CaCdSi (P63/mmc)

CaCdSi was derived from CaZnSi (P63/mmc) by replacing Zn by Cd.

How was it computed?
Our DFT code relaxed the cell in r2SCAN, with our DFT code's soft PAW datasets, plane waves to 500 eV, Gaussian smearing of 0.1 eV. A copy was also relaxed with the hybrid HSE06 (our DFT code), PBEsol (our DFT code) and the machine-learned potential PET-OMat-S.

Computing times, on virtual CPUs of a shared AMD EPYC server
Method | k-points | One run
r2SCAN (our DFT code) | 9×9×5 | 29 s on 1 CPU
r2SCAN (VASP) | 9×9×5 | not given
PBEsol (our DFT code) | 9×9×5 | 32 s on 1 CPU
revTPSS (VASP) | 9×9×5 | not given
HISS (our DFT code) | 7×7×4 | 49 s on 4 CPUs
HSE06 (our DFT code) | 7×7×4 | 45 s on 4 CPUs
PET-OMat-S | n/a | under 1 s on 1 CPU
One run is the wall time to compute the 6-atom cell from scratch, at fixed geometry with those k-points, plus any analysis of its bands, orbitals and charges, which differs between methods.

HSE06 tends to make a metal's bands too wide and its moments too large, so a GGA is often nearer to measurement. The density of states is a broadened average over interpolated bands, and can be 20% or more from the value at the Fermi level itself.

Where are the atoms?
The crystal is hexagonal (P63/mmc). Its primitive cell in POSCAR format:
CaCdSi
1.0
0 -3.8813 2.2409
0 3.8813 2.2409
-8.1065 0 0
Si Ca Cd
2 2 2
Direct
0.6667 0.3333 0.75
0.3333 0.6667 0.25
0 0 0
0 0 0.5
0.6667 0.3333 0.25
0.3333 0.6667 0.75

What does the calculation predict?
Property | r2SCAN | HSE06 | PBEsol | PET-OMat-S
Formation energy (eV/atom) | −0.403 | −0.343 | −0.374 | −0.328
Volume per atom (Å³) | 23.50 | 23.73 | 22.42 | 23.45
Bulk modulus (GPa) | n/a | 50 | 50 | 48
Density of states at E_F (states/eV per atom) | 0.12 | 0.07 | 0.18 | n/a
Shear modulus (GPa) | n/a | 35 | 34 | 39
Debye temperature from elasticity (K) | n/a | 332 | 325 | 346
Highest phonon at Γ (cm⁻¹) | 295 | 292 | 293 | 293

It has no band gap in r2SCAN. It has none in HSE06 either.

What is known of its stability?
At 0 K, r2SCAN finds it unstable, with imaginary vibration at the zone centre (down to 75i cm⁻¹).